Magnetic moments of Ga2CrO5 (Cmcm)

The starting structure is that of Al2TiO5 (Cmcm), with Ti replaced by Cr, and Al replaced by Ga.

Method
VASP relaxed the atoms and the lattice in PBE+U, with PBE PAW potentials (O, Cr_pv, Ga_d), a 520 eV cutoff, Gaussian smearing of 0.05 eV, U = 3.7 eV on Cr d and 7×7×2 k-points along the computed cell's own vectors. r2SCAN was run once at that geometry, with no U, from the same starting spins. Its potential for Cr has the 3p shell in the core. The spins are collinear and spin–orbit coupling is left out, so no moment has an orbital part. An atom's moment is the part within a sphere round it, so the atoms' moments needn't add up to the cell's. In a test, such moments on V to Ni lay typically 0.2 to 0.4 μB from measured ordered moments. In a test, a search of spin orders like the one below ended with antiparallel spins for three in four known antiferromagnets, and with parallel ones for seven in eight ferromagnets.

Computing times, on virtual CPUs of a shared server
Method | k-points | Work | Runs | Total CPU time
PBE+U (VASP) | 7×7×2 | 1 cell of 16 atoms, relaxed | 5 | 57 min
r2SCAN (VASP) | 7×7×2 | 1 cell of 16 atoms, fixed geometry | 1 | 39 min
A total includes any relaxation, mostly from another method's geometry, and further runs for band edges, spin states, other properties or references, whose cells and meshes can differ.

The PBE+U formation energy is against the pure elements, each relaxed by the same method but with no U on Cr. It includes the fitted corrections of Wang et al. (2021) that the Materials Project uses: −0.687 eV for each O and −1.999 eV for each Cr. In a test on known compounds, such values lay typically 0.05 eV per atom from measured enthalpies, and over 0.18 in one case of ten. It doesn't show whether the crystal is stable against other compounds.

Structure
The crystal is orthorhombic (Cmcm). Its 16-atom cell in JSON:
{"lattice_angstrom": [[1.8315, -4.9817, 0.0], [1.8315, 4.9817, 0.0], [0.0, 0.0, 9.8802]], "species": ["O", "O", "O", "O", "O", "O", "O", "O", "O", "O", "Cr", "Cr", "Ga", "Ga", "Ga", "Ga"], "fractional": [[0.1939, 0.8061, 0.5828], [0.8061, 0.1939, 0.4172], [0.8061, 0.1939, 0.0828], [0.1939, 0.8061, 0.9172], [0.4497, 0.5503, 0.6172], [0.5503, 0.4497, 0.3828], [0.75, 0.25, 0.75], [0.25, 0.75, 0.25], [0.4497, 0.5503, 0.8828], [0.5503, 0.4497, 0.1172], [0.3187, 0.6813, 0.75], [0.6813, 0.3187, 0.25], [0.3638, 0.6362, 0.4371], [0.6362, 0.3638, 0.5629], [0.3638, 0.6362, 0.0629], [0.6362, 0.3638, 0.9371]]}

Spin moments in μB, in the same order of atoms:
PBE+U: −0.02 −0.02 −0.02 −0.02 −0.04 −0.04 −0.06 −0.06 −0.04 −0.04 2.13 2.13 0.02 0.02 0.02 0.02
r2SCAN: −0.02 −0.02 −0.02 −0.02 −0.03 −0.03 −0.06 −0.06 −0.03 −0.03 2.06 2.06 0.02 0.02 0.02 0.02

Results
Net spin moment of the 16-atom cell: PBE+U gives 4.00 μB, r2SCAN gives 4.00 μB
Formation energy: PBE+U gives −2.110 eV/atom
Volume: PBE+U gives 11.27 Å³ per atom

In PBE+U the state given has parallel spins, and a gap at the computed k-points. Its spins started with sizes of 4 μB on Cr. The crystal was first relaxed from a start with parallel spins, and one other pattern of signs was then tried at that geometry. The first state is the one given. The other had antiparallel spins that cancel, and lay 3 meV per atom of Cr above it. So small a difference leaves the true order open. The relaxation kept the symmetry of the atoms and their starting spins. Any distortions of under 0.02 Å were then averaged out.